Computed properties of In7AlP6Sb2 (Pm)

In7AlP6Sb2 was derived from In7AlAs6Sb2 (Pm; itself made from InAs by substitution) by replacing As by P.

VASP relaxed the cell in r2SCAN, with PBE PAW potentials (Al, P, In_d, Sb), a 520 eV cutoff, Gaussian smearing of 0.1 eV. That geometry also served for the hybrid HSE06 (VASP). A copy was also relaxed with PBEsol (VASP).

Computing times, on virtual CPUs of a shared AMD EPYC server
Method | k-points | One run
r2SCAN (VASP) | 4×6×2 | not given
r2SCAN (GPAW) | 4×6×2 | 18 min on 8 CPUs
PBEsol (VASP) | 4×6×2 | not given
r2SCAN+D3(BJ) (GPAW) | 4×6×2 | 7.5 min on 8 CPUs
HSE06 (VASP) | 2×4×1 | not given
One run is the wall time to compute the 16-atom cell from scratch, at fixed geometry with those k-points, plus any analysis of its bands, orbitals and charges, which differs between methods.

The formation energy's elemental references include orthorhombic P.

The crystal is monoclinic (Pm). Its primitive cell in fractional coordinates:
a, b, c = 7.383, 4.242, 14.11 Å; α, β, γ = 90°, 100.29°, 90°
Al 0.6679 0 0.0705
P 0.7397 0 0.2431
P 0.4953 0 0.4934
P 0.2614 0 0.7494
P 0.5147 0.5 0.0127
P 0.2516 0.5 0.2565
P 0.0009 0.5 0.4934
In 0.4345 0 0.3113
In 0.1883 0 0.5595
In 0.9614 0 0.8097
In 0.2097 0.5 0.0751
In 0.9318 0.5 0.3058
In 0.6828 0.5 0.5447
In 0.429 0.5 0.8241
Sb 0.987 0 0.0077
Sb 0.7441 0.5 0.7431

At 0 K, the machine-learned potential PET-OMat-S finds no imaginary vibration in a supercell of 32 atoms.

Property | r2SCAN | HSE06 | PBEsol
Band gap (eV) | 0.05 | 0.38 | 0.00
Formation energy (eV/atom) | −0.318 | n/a | −0.158
Volume per atom (Å³) | 27.17 | n/a | 26.81

The r2SCAN gap is so narrow that the bands may be crossed or inverted. Local-orbital BLYP in the program SIESTA disagrees on the volume per atom, giving 29.97 Å³. The tight-binding model GFN1-xTB has no result, as it failed a test of convergence.